Magnetic moments of MnCo2GaC (P4/mmm)

The starting structure is that of Mn3GeC (I4/mcm), with the Mn on one of its sites replaced by Co, and Ge replaced by Ga.

VASP relaxed the atoms and the lattice in PBE, with PBE PAW potentials (C, Mn_pv, Co, Ga_d), a 520 eV cutoff, Gaussian smearing of 0.1 eV and 7×7×7 k-points along the computed cell's own vectors. The spins are collinear and spin–orbit coupling is left out, so no moment has an orbital part. An atom's moment is the part within a sphere round it, so the atoms' moments needn't add up to the cell's. In a test, such moments on V to Ni lay typically 0.2 to 0.4 μB from measured ordered moments. In a test, a search of spin orders like the one below ended with antiparallel spins for three in four known antiferromagnets, and with parallel ones for seven in eight ferromagnets.

Computing times, on virtual CPUs of a shared server
Method | k-points | Work | Runs | Total CPU time
PBE (VASP) | 7×7×7 | 1 cell of 10 atoms, relaxed | 6 | 3.6 h
A total includes any relaxation, mostly from another method's geometry, and further runs for band edges, spin states, other properties or references, whose cells and meshes can differ.

The PBE formation energy is against the pure elements, each relaxed by the same method, and has no fitted corrections. In a test on known compounds, such values lay typically 0.05 eV per atom from measured enthalpies, and over 0.18 in one case of ten. It doesn't show whether the crystal is stable against other compounds.

Net spin moment of the 10-atom cell: PBE gives 5.12 μB
Formation energy: PBE gives −0.095 eV/atom
Volume: PBE gives 10.71 Å³ per atom

In PBE the state given has parallel spins, and no gap or one of under 0.1 eV. Its spins started with sizes of 4 μB on Mn and 2.5 μB on Co. The crystal was first relaxed from a start with parallel spins, and two other patterns of signs were then tried at that geometry. The first state is the one given. The nearest other had antiparallel spins that cancel, and lay 3 meV per atom of Co or Mn above it. So small a difference leaves the true order open. The relaxation kept the symmetry of the atoms and their starting spins. Any distortions of under 0.02 Å were then averaged out. The crystal started in the space group I4/mcm and ended in P4/mmm.

The crystal is tetragonal, P4/mmm (No. 123), with a = 3.770 Å, c = 3.767 Å. These and the sites are of the conventional cell, and the computed one has 10 atoms.

Element | Site | Position | Spin moment in PBE (μB)
C | 1a | 0, 0, 0 | −0.06
Mn | 1b | 0, 0, 1/2 | 1.53
Co | 2f | 0, 1/2, 0 | 0.60
Ga | 1d | 1/2, 1/2, 1/2 | −0.07